Relaxed structures: Y6NiSi2

In Y6NiSi2, a fraction x of the Si atoms was replaced by Ge. Every composition used one cell of 9 atoms with 2 of these sites, and the atoms and the lattice relaxed.

Y6NiSi2 (P-62m), relaxed in PBEsol (our DFT code):
{"group": "P-62m", "cell": {"a": 7.726, "c": 4.114}, "sites": [["Ni", "1a", 0, 0, 0], ["Si", "2d", "1/3", "2/3", 0.5], ["Y", "3f", 0, 0.4115, 0], ["Y", "3g", 0, 0.7492, 0.5]]}

Y6NiSi2 (P-62m), relaxed in optB86b-vdW (VASP):
{"group": "P-62m", "cell": {"a": 7.762, "c": 4.138}, "sites": [["Ni", "1a", 0, 0, 0], ["Si", "2d", "1/3", "2/3", 0.5], ["Y", "3f", 0, 0.4098, 0], ["Y", "3g", 0, 0.7478, 0.5]]}

Y6NiSi2 (P-62m), relaxed in OFR2 (VASP):
{"group": "P-62m", "cell": {"a": 7.763, "c": 4.161}, "sites": [["Ni", "1a", 0, 0, 0], ["Si", "2d", "1/3", "2/3", 0.5], ["Y", "3f", 0, 0.407, 0], ["Y", "3g", 0, 0.7467, 0.5]]}

Y6NiSi2 (P-62m), relaxed in HSE06 (our DFT code):
{"group": "P-62m", "cell": {"a": 7.81, "c": 4.242}, "sites": [["Ni", "1a", 0, 0, 0], ["Si", "2d", "1/3", "2/3", 0.5], ["Y", "3f", 0, 0.4003, 0], ["Y", "3g", 0, 0.7415, 0.5]]}

Y6NiSiGe (P-6), relaxed in PBEsol (our DFT code):
{"group": "P-6", "cell": {"a": 7.753, "c": 4.115}, "sites": [["Ge", "1b", 0, 0, 0.5], ["Ni", "1e", "2/3", "1/3", 0], ["Si", "1d", "1/3", "2/3", 0.5], ["Y", "3j", 0.0801, 0.3378, 0], ["Y", "3k", 0.4171, 0.3334, 0.5]]}

Y6NiSiGe (P-6), relaxed in optB86b-vdW (VASP):
{"group": "P-6", "cell": {"a": 7.799, "c": 4.135}, "sites": [["Ge", "1b", 0, 0, 0.5], ["Ni", "1e", "2/3", "1/3", 0], ["Si", "1d", "1/3", "2/3", 0.5], ["Y", "3j", 0.0791, 0.3389, 0], ["Y", "3k", 0.4162, 0.3335, 0.5]]}

Y6NiSiGe (P-6), relaxed in OFR2 (VASP):
{"group": "P-6", "cell": {"a": 7.781, "c": 4.161}, "sites": [["Ge", "1b", 0, 0, 0.5], ["Ni", "1e", "2/3", "1/3", 0], ["Si", "1d", "1/3", "2/3", 0.5], ["Y", "3j", 0.0756, 0.3374, 0], ["Y", "3k", 0.4142, 0.3331, 0.5]]}

Y6NiSiGe (P-6), relaxed in HSE06 (our DFT code):
{"group": "P-6", "cell": {"a": 7.836, "c": 4.248}, "sites": [["Ge", "1b", 0, 0, 0.5], ["Ni", "1e", "2/3", "1/3", 0], ["Si", "1d", "1/3", "2/3", 0.5], ["Y", "3j", 0.0698, 0.3401, 0], ["Y", "3k", 0.4084, 0.3325, 0.5]]}

Y6NiGe2 (P-62m), relaxed in PBEsol (our DFT code):
{"group": "P-62m", "cell": {"a": 7.78, "c": 4.114}, "sites": [["Ge", "2d", "1/3", "2/3", 0.5], ["Ni", "1a", 0, 0, 0], ["Y", "3f", 0, 0.4109, 0], ["Y", "3g", 0, 0.7516, 0.5]]}

Y6NiGe2 (P-62m), relaxed in OFR2 (VASP):
{"group": "P-62m", "cell": {"a": 7.8, "c": 4.158}, "sites": [["Ge", "2d", "1/3", "2/3", 0.5], ["Ni", "1a", 0, 0, 0], ["Y", "3f", 0, 0.4071, 0], ["Y", "3g", 0, 0.749, 0.5]]}
